Relaxed structures: ZrPtSn

In ZrPtSn, one Sn atom in 16 was replaced by Ga or Pb. All runs used one cell of 48 atoms, in which the atoms and the lattice relaxed.

ZrPtSn (F-43m), relaxed in r2SCAN+rVV10:
{"group": "F-43m", "cell": {"a": 6.358}, "sites": [["Pt", "4d", 0.25, 0.25, 0.75], ["Sn", "4b", 0, 0, 0.5], ["Zr", "4a", 0, 0, 0]]}

Ga substituting for Sn in ZrPtSn (F-43m), 1 in 16, relaxed in r2SCAN:
{"group": "I-43m", "cell": {"a": 12.738}, "sites": [["Ga", "2a", 0, 0, 0], ["Pt", "8c", 0.1233, 0.1233, 0.8767], ["Pt", "24g", 0.1251, 0.1251, 0.3747], ["Sn", "6b", 0, 0, 0.5], ["Sn", "24g", 0.0002, 0.2498, 0.7502], ["Zr", "8c", 0.2499, 0.2499, 0.7501], ["Zr", "12d", 0, 0.25, 0.5], ["Zr", "12e", 0, 0, 0.2461]]}

Ga substituting for Sn in ZrPtSn (F-43m), 1 in 16, relaxed in PBE:
{"group": "I-43m", "cell": {"a": 12.806}, "sites": [["Ga", "2a", 0, 0, 0], ["Pt", "8c", 0.1232, 0.1232, 0.8768], ["Pt", "24g", 0.1251, 0.1251, 0.3747], ["Sn", "6b", 0, 0, 0.5], ["Sn", "24g", 0.0002, 0.2498, 0.7502], ["Zr", "8c", 0.2499, 0.2499, 0.7501], ["Zr", "12d", 0, 0.25, 0.5], ["Zr", "12e", 0, 0, 0.2462]]}

Ga substituting for Sn in ZrPtSn (F-43m), 1 in 16, relaxed in r2SCAN+rVV10:
{"group": "I-43m", "cell": {"a": 12.698}, "sites": [["Ga", "2a", 0, 0, 0], ["Pt", "8c", 0.1233, 0.1233, 0.8767], ["Pt", "24g", 0.1251, 0.1251, 0.3747], ["Sn", "6b", 0, 0, 0.5], ["Sn", "24g", 0.0002, 0.2498, 0.7502], ["Zr", "8c", 0.2499, 0.2499, 0.7501], ["Zr", "12d", 0, 0.25, 0.5], ["Zr", "12e", 0, 0, 0.2461]]}

Pb substituting for Sn in ZrPtSn (F-43m), 1 in 16, relaxed in r2SCAN:
{"group": "I-43m", "cell": {"a": 12.767}, "sites": [["Pb", "2a", 0, 0, 0], ["Pt", "8c", 0.1273, 0.1273, 0.8727], ["Pt", "24g", 0.1247, 0.1247, 0.375], ["Sn", "6b", 0, 0, 0.5], ["Sn", "24g", 0.0001, 0.2503, 0.7497], ["Zr", "8c", 0.2494, 0.2494, 0.2494], ["Zr", "12d", 0, 0.25, 0.5], ["Zr", "12e", 0, 0, 0.2505]]}

Pb substituting for Sn in ZrPtSn (F-43m), 1 in 16, relaxed in PBE:
{"group": "I-43m", "cell": {"a": 12.835}, "sites": [["Pb", "2a", 0, 0, 0], ["Pt", "8c", 0.1273, 0.1273, 0.8727], ["Pt", "24g", 0.1247, 0.1247, 0.375], ["Sn", "6b", 0, 0, 0.5], ["Sn", "24g", 0.0001, 0.2503, 0.7497], ["Zr", "8c", 0.2494, 0.2494, 0.2494], ["Zr", "12d", 0, 0.25, 0.5], ["Zr", "12e", 0, 0, 0.2506]]}

Pb substituting for Sn in ZrPtSn (F-43m), 1 in 16, relaxed in r2SCAN+rVV10:
{"group": "I-43m", "cell": {"a": 12.726}, "sites": [["Pb", "2a", 0, 0, 0], ["Pt", "8c", 0.1272, 0.1272, 0.8728], ["Pt", "24g", 0.1247, 0.1247, 0.375], ["Sn", "6b", 0, 0, 0.5], ["Sn", "24g", 0.0001, 0.2503, 0.7497], ["Zr", "8c", 0.2494, 0.2494, 0.2494], ["Zr", "12d", 0, 0.25, 0.5], ["Zr", "12e", 0, 0, 0.2504]]}
